Relaxed structures: Pb7S3Se4

In Pb7S3Se4, one S atom in 9 (site 2 of 3) was replaced by P, Cl or As. All runs used one cell of 42 atoms, in which the atoms and the lattice relaxed.

Pb7S3Se4 (Cm), relaxed in r2SCAN+rVV10:
{"group": "Cm", "cell": {"a": 7.412, "b": 4.282, "c": 24.595, "beta": 95.8}, "sites": [["Pb", "2a", 0.0016, 0, 0.0045], ["Pb", "2a", 0.0735, 0.5, 0.7203], ["Pb", "2a", 0.1418, 0, 0.4256], ["Pb", "2a", 0.2138, 0.5, 0.1414], ["Pb", "2a", 0.2857, 0, 0.857], ["Pb", "2a", 0.3577, 0.5, 0.5729], ["Pb", "2a", 0.426, 0, 0.2782], ["S", "2a", 0.0699, 0, 0.21], ["S", "2a", 0.3577, 0, 0.0729], ["S", "2a", 0.4296, 0.5, 0.7885], ["Se", "2a", 0.1436, 0.5, 0.9307], ["Se", "2a", 0.2156, 0, 0.6465], ["Se", "2a", 0.2839, 0.5, 0.3521], ["Se", "2a", 0.4998, 0, 0.4993]]}

P substituting for S (site 2 of 3) in Pb7S3Se4 (Cm), 1 in 9, relaxed in r2SCAN:
42
Lattice="-6.4239 -3.7088 0.0013 -6.4246 3.7101 0.0007 -2.1377 -1.2342 -24.7338" pbc="T T T"
Se -8.563 -2.458 -23.011
Se -4.292 -2.478 -23.009
Se -6.411 1.232 -23.012
Pb -6.42 -3.707 -21.207
Pb -8.561 0.002 -21.211
Pb -4.28 0.004 -21.211
S -10.704 -1.232 -19.502
S -6.42 -1.235 -19.503
S -2.145 -1.238 -19.497
Pb -8.563 -2.472 -17.809
Pb -4.277 -2.47 -17.809
Pb -6.423 1.239 -17.809
Se -6.421 -3.707 -15.995
Se -8.566 0.001 -15.994
Se -4.283 0.001 -15.994
Pb -10.704 -1.234 -14.15
Pb -6.422 -1.234 -14.151
Pb -2.139 -1.235 -14.155
Se -8.568 -2.469 -12.363
Se -4.28 -2.471 -12.366
Se -6.423 1.233 -12.364
Pb -6.423 -3.708 -10.482
Pb -8.562 0.002 -10.5
Pb -4.28 0.004 -10.5
Se -6.426 -1.251 -8.741
Se -10.721 -1.229 -8.74
Se -2.125 -1.227 -8.738
Pb -8.509 -2.503 -6.832
Pb -4.331 -2.501 -6.835
Pb -6.422 1.301 -6.832
P -6.424 -3.709 -5.2
S -8.568 0.004 -5.197
S -4.282 -0.003 -5.198
Pb -6.419 -1.309 -3.54
Pb -10.768 -1.195 -3.539
Pb -2.076 -1.199 -3.54
S -8.536 -2.489 -1.773
S -4.314 -2.491 -1.777
S -6.425 1.271 -1.774
Pb -6.422 -3.708 -0.138
Pb -8.564 -0.001 -0.135
Pb -4.284 0.003 -0.136

P substituting for S (site 2 of 3) in Pb7S3Se4 (Cm), 1 in 9, relaxed in PBEsol:
42
Lattice="-6.3497 -3.666 0.0158 -6.3517 3.6694 0.0079 -2.0713 -1.1959 -24.3991" pbc="T T T"
Se -8.426 -2.413 -22.691
Se -4.201 -2.426 -22.698
Se -6.305 1.244 -22.699
Pb -6.314 -3.645 -20.911
Pb -8.431 0.023 -20.913
Pb -4.198 0.023 -20.921
S -10.545 -1.199 -19.223
S -6.312 -1.198 -19.231
S -2.086 -1.204 -19.241
Pb -8.433 -2.426 -17.561
Pb -4.199 -2.424 -17.57
Pb -6.32 1.246 -17.569
Se -6.315 -3.646 -15.767
Se -8.436 0.018 -15.769
Se -4.204 0.02 -15.777
Pb -6.321 -1.203 -13.953
Pb -2.086 -1.204 -13.963
Pb -10.554 -1.203 -13.945
Se -8.442 -2.427 -12.177
Se -4.204 -2.428 -12.182
Se -6.325 1.238 -12.184
Pb -4.211 0.013 -10.353
Pb -6.328 -3.653 -10.326
Pb -8.446 0.017 -10.345
Se -10.572 -1.206 -8.589
Se -6.332 -1.218 -8.597
Se -2.088 -1.206 -8.603
Pb -8.407 -2.462 -6.724
Pb -4.269 -2.464 -6.728
Pb -6.338 1.286 -6.732
P -6.343 -3.662 -5.116
S -8.458 0.008 -5.104
S -4.224 0.007 -5.112
Pb -6.348 -1.283 -3.476
Pb -10.637 -1.186 -3.468
Pb -2.059 -1.188 -3.49
S -8.449 -2.451 -1.739
S -4.254 -2.456 -1.748
S -6.349 1.243 -1.747
Pb -6.354 -3.668 -0.127
Pb -8.473 0.001 -0.128
Pb -4.238 -0.002 -0.135

P substituting for S (site 2 of 3) in Pb7S3Se4 (Cm), 1 in 9, relaxed in r2SCAN+rVV10:
42
Lattice="-6.3853 -3.6865 -0.0013 -6.3855 3.6869 -0.0006 -2.1324 -1.2311 -24.6084" pbc="T T T"
Se -8.518 -2.454 -22.896
Se -4.267 -2.464 -22.891
Se -6.384 1.224 -22.896
Pb -6.386 -3.687 -21.104
Pb -8.513 0 -21.107
Pb -4.257 0.001 -21.106
S -10.644 -1.227 -19.402
S -6.385 -1.232 -19.401
S -2.14 -1.236 -19.401
Pb -8.517 -2.456 -17.723
Pb -4.256 -2.457 -17.722
Pb -6.385 1.226 -17.723
Se -6.386 -3.687 -15.912
Se -8.519 -0.004 -15.914
Se -4.263 -0.002 -15.913
Pb -10.644 -1.231 -14.083
Pb -6.389 -1.229 -14.082
Pb -2.13 -1.23 -14.085
Se -8.516 -2.461 -12.299
Se -4.263 -2.461 -12.302
Se -6.389 1.229 -12.299
Pb -6.39 -3.689 -10.432
Pb -8.514 -0.003 -10.45
Pb -4.26 0.002 -10.449
Se -10.657 -1.226 -8.695
Se -6.39 -1.243 -8.694
Se -2.121 -1.225 -8.689
Pb -8.464 -2.487 -6.801
Pb -4.307 -2.487 -6.807
Pb -6.386 1.287 -6.801
P -6.387 -3.687 -5.176
S -8.521 0.005 -5.17
S -4.257 -0.009 -5.169
Pb -6.383 -1.294 -3.528
Pb -10.698 -1.194 -3.528
Pb -2.071 -1.196 -3.52
S -8.491 -2.472 -1.766
S -4.282 -2.472 -1.771
S -6.387 1.257 -1.766
Pb -6.38 -3.684 -0.141
Pb -8.509 -0.002 -0.142
Pb -4.256 0.005 -0.142

Cl substituting for S (site 2 of 3) in Pb7S3Se4 (Cm), 1 in 9, relaxed in r2SCAN:
42
Lattice="-6.5211 -3.735 -0.0232 -6.512 3.7192 0.0054 -2.2077 -1.3396 -24.6276" pbc="T T T"
Se -8.724 -2.605 -22.925
Se -10.875 1.149 -22.917
Se -6.564 1.155 -22.911
Pb -13.063 -0.101 -21.09
Pb -8.718 -0.096 -21.083
Pb -4.372 -0.091 -21.078
S -10.888 -1.333 -19.428
S -6.547 -1.328 -19.421
S -8.714 2.397 -19.421
Pb -8.716 -2.568 -17.762
Pb -10.885 1.154 -17.75
Pb -6.537 1.159 -17.743
Se -13.055 -0.079 -15.932
Se -8.711 -0.073 -15.931
Se -4.368 -0.068 -15.924
Pb -10.881 -1.312 -14.167
Pb -6.537 -1.305 -14.162
Pb -8.706 2.418 -14.149
Se -8.704 -2.546 -12.31
Se -4.37 -2.54 -12.305
Se -6.533 1.195 -12.295
Pb -6.535 -3.77 -10.594
Pb -8.702 -0.047 -10.555
Pb -4.36 -0.041 -10.549
Se -10.876 -1.286 -8.676
Se -6.532 -1.284 -8.666
Se -2.185 -1.275 -8.665
Pb -8.811 -2.454 -6.962
Pb -4.246 -2.448 -6.953
Pb -6.525 1.09 -6.947
Cl -6.529 -3.75 -5.184
S -8.693 -0.029 -5.163
S -4.356 -0.025 -5.157
Pb -10.737 -1.336 -3.424
Pb -2.307 -1.327 -3.415
Pb -6.52 -1.115 -3.415
S -8.724 -2.487 -1.81
S -10.833 1.237 -1.799
S -6.517 1.202 -1.796
Pb -13.032 -0.02 -0.065
Pb -8.686 -0.013 -0.061
Pb -4.344 -0.007 -0.055

Cl substituting for S (site 2 of 3) in Pb7S3Se4 (Cm), 1 in 9, relaxed in r2SCAN+rVV10:
42
Lattice="-6.4863 -3.7124 -0.0247 -6.4768 3.6958 0.006 -2.198 -1.3387 -24.4764" pbc="T T T"
Se -8.677 -2.592 -22.786
Se -10.819 1.134 -22.777
Se -6.526 1.14 -22.771
Pb -12.996 -0.105 -20.961
Pb -8.676 -0.102 -20.954
Pb -4.355 -0.094 -20.948
S -10.829 -1.33 -19.312
S -6.51 -1.326 -19.306
S -8.666 2.376 -19.3
Pb -8.673 -2.558 -17.653
Pb -10.83 1.142 -17.641
Pb -6.507 1.148 -17.634
Se -12.985 -0.084 -15.838
Se -8.663 -0.078 -15.836
Se -4.343 -0.073 -15.829
Pb -10.825 -1.309 -14.077
Pb -6.506 -1.301 -14.072
Pb -8.662 2.398 -14.059
Se -8.658 -2.534 -12.239
Se -10.822 1.167 -12.226
Se -6.496 1.181 -12.222
Pb -6.502 -3.751 -10.521
Pb -8.658 -0.052 -10.486
Pb -4.339 -0.045 -10.48
Se -10.82 -1.28 -8.627
Se -6.495 -1.283 -8.615
Se -2.17 -1.269 -8.613
Pb -8.763 -2.445 -6.912
Pb -4.23 -2.438 -6.905
Pb -6.493 1.085 -6.898
Cl -6.493 -3.73 -5.15
S -8.642 -0.031 -5.135
S -4.33 -0.027 -5.129
Pb -10.69 -1.325 -3.404
Pb -2.288 -1.314 -3.398
Pb -6.489 -1.12 -3.396
S -8.667 -2.476 -1.804
S -10.781 1.222 -1.79
S -6.478 1.203 -1.788
Pb -12.965 -0.02 -0.076
Pb -8.642 -0.013 -0.061
Pb -4.324 -0.007 -0.055

As substituting for S (site 2 of 3) in Pb7S3Se4 (Cm), 1 in 9, relaxed in r2SCAN:
42
Lattice="-6.4373 -3.7166 0.0047 -6.4345 3.7117 0.0023 -2.1325 -1.2312 -24.7558" pbc="T T T"
Se -8.572 -2.466 -23.016
Se -4.288 -2.476 -23.012
Se -6.418 1.238 -23.019
Pb -6.425 -3.709 -21.215
Pb -8.568 0.003 -21.217
Pb -4.279 0.006 -21.219
S -10.714 -1.232 -19.511
S -6.421 -1.234 -19.513
S -2.145 -1.239 -19.514
Pb -8.573 -2.474 -17.821
Pb -4.279 -2.471 -17.824
Pb -6.426 1.241 -17.823
Se -6.424 -3.709 -16.011
Se -8.572 -0.001 -16.012
Se -4.284 0.005 -16.015
Pb -10.719 -1.238 -14.168
Pb -6.429 -1.236 -14.17
Pb -2.135 -1.233 -14.176
Se -8.573 -2.474 -12.386
Se -4.284 -2.473 -12.39
Se -6.426 1.241 -12.388
Pb -6.434 -3.715 -10.499
Pb -8.575 0.001 -10.529
Pb -4.284 0.002 -10.531
Se -6.432 -1.257 -8.77
Se -10.739 -1.231 -8.767
Se -2.118 -1.223 -8.768
Pb -8.565 -2.487 -6.862
Pb -4.303 -2.484 -6.866
Pb -6.434 1.254 -6.864
As -6.436 -3.716 -5.205
S -8.581 0.002 -5.197
S -4.285 -0.004 -5.199
Pb -6.433 -1.269 -3.509
Pb -10.75 -1.226 -3.507
Pb -2.12 -1.224 -3.514
S -4.329 -2.499 -1.754
S -6.432 1.267 -1.751
S -8.553 -2.493 -1.749
Pb -6.435 -3.715 -0.131
Pb -8.582 -0.005 -0.105
Pb -4.293 -0.001 -0.107

As substituting for S (site 2 of 3) in Pb7S3Se4 (Cm), 1 in 9, relaxed in PBEsol:
42
Lattice="-6.3555 -3.6693 0.0161 -6.3611 3.679 0.0081 -2.0721 -1.1964 -24.4238" pbc="T T T"
Se -8.436 -2.416 -22.702
Se -4.203 -2.427 -22.707
Se -6.316 1.251 -22.709
Pb -6.318 -3.648 -20.923
Pb -8.439 0.027 -20.924
Pb -4.202 0.026 -20.932
S -2.088 -1.206 -19.257
S -10.558 -1.195 -19.238
S -6.319 -1.198 -19.246
Pb -8.441 -2.426 -17.579
Pb -4.202 -2.426 -17.587
Pb -6.327 1.251 -17.587
Se -6.319 -3.649 -15.788
Se -8.445 0.022 -15.789
Se -4.209 0.024 -15.797
Pb -10.566 -1.2 -13.968
Pb -6.328 -1.202 -13.976
Pb -2.088 -1.205 -13.988
Se -8.449 -2.428 -12.201
Se -4.208 -2.429 -12.208
Se -6.332 1.245 -12.209
Pb -6.334 -3.657 -10.353
Pb -8.456 0.021 -10.376
Pb -4.216 0.015 -10.384
Se -10.59 -1.2 -8.619
Se -6.339 -1.223 -8.628
Se -2.081 -1.202 -8.633
Pb -8.456 -2.44 -6.76
Pb -4.232 -2.444 -6.765
Pb -6.347 1.246 -6.768
As -6.349 -3.666 -5.125
S -8.47 0.014 -5.106
S -4.228 0.006 -5.114
Pb -2.096 -1.21 -3.463
Pb -10.609 -1.202 -3.44
Pb -6.35 -1.239 -3.447
S -8.457 -2.45 -1.72
S -4.264 -2.462 -1.729
S -6.357 1.249 -1.727
Pb -6.359 -3.672 -0.118
Pb -8.481 0.005 -0.102
Pb -4.242 0.001 -0.11

As substituting for S (site 2 of 3) in Pb7S3Se4 (Cm), 1 in 9, relaxed in r2SCAN+rVV10:
42
Lattice="-6.402 -3.6962 0.0016 -6.3947 3.6835 0.0008 -2.1296 -1.2295 -24.6265" pbc="T T T"
Se -8.531 -2.463 -22.899
Se -4.269 -2.465 -22.894
Se -6.391 1.223 -22.9
Pb -6.401 -3.695 -21.11
Pb -8.528 -0.007 -21.11
Pb -4.263 -0.002 -21.111
S -10.657 -1.234 -19.409
S -6.39 -1.232 -19.41
S -2.14 -1.235 -19.413
Pb -8.532 -2.465 -17.734
Pb -4.263 -2.461 -17.735
Pb -6.393 1.223 -17.735
Se -6.392 -3.691 -15.926
Se -8.526 -0.01 -15.929
Se -4.264 0 -15.93
Pb -10.661 -1.239 -14.099
Pb -6.396 -1.233 -14.1
Pb -2.127 -1.228 -14.105
Se -8.525 -2.467 -12.32
Se -4.265 -2.462 -12.322
Se -6.392 1.23 -12.321
Pb -6.401 -3.696 -10.45
Pb -8.526 -0.004 -10.477
Pb -4.26 -0.002 -10.477
Se -6.397 -1.252 -8.719
Se -10.677 -1.231 -8.718
Se -2.111 -1.219 -8.718
Pb -8.52 -2.475 -6.832
Pb -4.281 -2.472 -6.835
Pb -6.397 1.239 -6.833
As -6.403 -3.697 -5.178
S -8.531 -0.005 -5.168
S -4.263 -0.005 -5.169
Pb -6.404 -1.261 -3.496
Pb -10.689 -1.232 -3.496
Pb -2.116 -1.222 -3.495
S -8.508 -2.479 -1.745
S -4.301 -2.483 -1.745
S -6.394 1.251 -1.746
Pb -6.402 -3.696 -0.132
Pb -8.538 -0.011 -0.114
Pb -4.271 -0.009 -0.115
